Relaxed structures: HfTi2N

In HfTi2N, every Ti atom was replaced by V, Nb or Ta. Each began in the structure of HfTi2N, and the atoms and the lattice relaxed within its symmetry.

HfV2N (Cmc21), relaxed in PBEsol (VASP):
{"group": "Cmc2_1", "cell": {"a": 3.069, "b": 14.05, "c": 4.815}, "sites": [["Hf", "4a", 0, 0.0868, 0.9924], ["N", "4a", 0, 0.3268, 0.2675], ["V", "4a", 0, 0.2323, 0.5504], ["V", "4a", 0, 0.4209, 0.9774]]}

HfNb2N (Cmc21), unstable to distortion according to a learned potential, relaxed in PBEsol (VASP):
{"group": "Cmc2_1", "cell": {"a": 2.995, "b": 16.402, "c": 4.958}, "sites": [["Hf", "4a", 0, 0.1146, 0.0196], ["N", "4a", 0, 0.3333, 0.2521], ["Nb", "4a", 0, 0.2206, 0.4982], ["Nb", "4a", 0, 0.4465, 0.0178]]}

HfTa2N (Cmc21), relaxed in PBEsol (VASP):
{"group": "Cmc2_1", "cell": {"a": 3.001, "b": 16.291, "c": 4.955}, "sites": [["Hf", "4a", 0, 0.1136, 0.0216], ["N", "4a", 0, 0.3339, 0.2502], ["Ta", "4a", 0, 0.2214, 0.4981], ["Ta", "4a", 0, 0.4466, 0.0177]]}

HfV2N (Cmc21), held on the lattice of HfTi2N, relaxed in r2SCAN (VASP):
{"group": "Cmc2_1", "cell": {"a": 3.125, "b": 15.385, "c": 4.945}, "sites": [["Hf", "4a", 0, 0.0882, 0.509], ["N", "4a", 0, 0.3268, 0.234], ["V", "4a", 0, 0.2346, 0.9544], ["V", "4a", 0, 0.4194, 0.515]]}

HfV2N (Cmc21), held on the lattice of HfTi2N, relaxed in PBEsol (VASP):
{"group": "Cmc2_1", "cell": {"a": 3.1, "b": 15.242, "c": 4.912}, "sites": [["Hf", "4a", 0, 0.0881, 0.9885], ["N", "4a", 0, 0.3264, 0.2655], ["V", "4a", 0, 0.2347, 0.5505], ["V", "4a", 0, 0.4191, 0.983]]}
